Relaxed structures: CoPt4Al7

In CoPt4Al7 at 4 GPa, every Pt atom was replaced by Ni or Ag. Each began in the structure of CoPt4Al7, and the atoms and the lattice relaxed at 4 GPa within its symmetry.

CoPt4Al7 (P2/m), at 4 GPa, relaxed in PBE (VASP):
{"group": "P2/m", "cell": {"a": 5.198, "b": 4.194, "c": 9.397, "beta": 103.33}, "sites": [["Al", "1h", 0.5, 0.5, 0.5], ["Al", "2m", 0.1945, 0, 0.627], ["Al", "2m", 0.4114, 0, 0.1234], ["Al", "2n", 0.1406, 0.5, 0.1788], ["Co", "1e", 0.5, 0.5, 0], ["Pt", "2m", 0.1175, 0, 0.8727], ["Pt", "2m", 0.2981, 0, 0.3764]]}

CoPt4Al7 (P2/m), at 4 GPa, relaxed in r2SCAN (GPAW):
{"group": "P2/m", "cell": {"a": 5.152, "b": 4.175, "c": 9.381, "beta": 103.21}, "sites": [["Al", "1h", 0.5, 0.5, 0.5], ["Al", "2m", 0.1951, 0, 0.6273], ["Al", "2m", 0.4089, 0, 0.1224], ["Al", "2n", 0.1411, 0.5, 0.1823], ["Co", "1e", 0.5, 0.5, 0], ["Pt", "2m", 0.118, 0, 0.8723], ["Pt", "2m", 0.2982, 0, 0.3766]]}

CoPt4Al7 (P2/m), at 4 GPa, relaxed in PBEsol (SIESTA):
{"group": "P2/m", "cell": {"a": 5.169, "b": 4.173, "c": 9.355, "beta": 103.46}, "sites": [["Al", "1h", 0.5, 0.5, 0.5], ["Al", "2m", 0.1944, 0, 0.6271], ["Al", "2m", 0.413, 0, 0.1238], ["Al", "2n", 0.1426, 0.5, 0.1798], ["Co", "1e", 0.5, 0.5, 0], ["Pt", "2m", 0.1158, 0, 0.8744], ["Pt", "2m", 0.2986, 0, 0.3751]]}

CoNi4Al7 (P2/m), at 4 GPa, relaxed in PBE (VASP):
{"group": "P2/m", "cell": {"a": 4.8, "b": 4.118, "c": 8.973, "beta": 104.87}, "sites": [["Al", "1h", 0.5, 0.5, 0.5], ["Al", "2m", 0.1964, 0, 0.628], ["Al", "2m", 0.3966, 0, 0.1236], ["Al", "2n", 0.0941, 0.5, 0.198], ["Co", "1e", 0.5, 0.5, 0], ["Ni", "2m", 0.1105, 0, 0.8735], ["Ni", "2m", 0.3005, 0, 0.3768]]}

CoNi4Al7 (P2/m), at 4 GPa, relaxed in PBEsol (SIESTA):
{"group": "P2/m", "cell": {"a": 4.771, "b": 4.085, "c": 8.893, "beta": 104.93}, "sites": [["Al", "1h", 0.5, 0.5, 0.5], ["Al", "2m", 0.1963, 0, 0.628], ["Al", "2m", 0.3977, 0, 0.1241], ["Al", "2n", 0.0948, 0.5, 0.1992], ["Co", "1e", 0.5, 0.5, 0], ["Ni", "2m", 0.1091, 0, 0.8744], ["Ni", "2m", 0.3001, 0, 0.3762]]}

CoAg4Al7 (P2/m), at 4 GPa, relaxed in PBE (VASP):
{"group": "P2/m", "cell": {"a": 6.704, "b": 2.954, "c": 9.933, "beta": 99.57}, "sites": [["Ag", "2m", 0.1451, 0, 0.8714], ["Ag", "2m", 0.1985, 0, 0.3372], ["Al", "1h", 0.5, 0.5, 0.5], ["Al", "2m", 0.1798, 0, 0.5962], ["Al", "2m", 0.4909, 0, 0.7993], ["Al", "2n", 0.1852, 0.5, 0.1011], ["Co", "1e", 0.5, 0.5, 0]]}

CoAg4Al7 (P2/m), at 4 GPa, relaxed in r2SCAN (GPAW):
{"group": "P2/m", "cell": {"a": 6.658, "b": 2.93, "c": 9.889, "beta": 99.76}, "sites": [["Ag", "2m", 0.1463, 0, 0.8716], ["Ag", "2m", 0.1975, 0, 0.3367], ["Al", "1h", 0.5, 0.5, 0.5], ["Al", "2m", 0.1806, 0, 0.5951], ["Al", "2m", 0.4916, 0, 0.7992], ["Al", "2n", 0.1845, 0.5, 0.1008], ["Co", "1e", 0.5, 0.5, 0]]}

CoAg4Al7 (P2/m), at 4 GPa, relaxed in PBEsol (SIESTA):
{"group": "P2/m", "cell": {"a": 6.669, "b": 2.897, "c": 9.875, "beta": 99.89}, "sites": [["Ag", "2m", 0.1472, 0, 0.8729], ["Ag", "2m", 0.1976, 0, 0.3372], ["Al", "1h", 0.5, 0.5, 0.5], ["Al", "2m", 0.1764, 0, 0.5971], ["Al", "2m", 0.4906, 0, 0.7983], ["Al", "2n", 0.1839, 0.5, 0.1019], ["Co", "1e", 0.5, 0.5, 0]]}
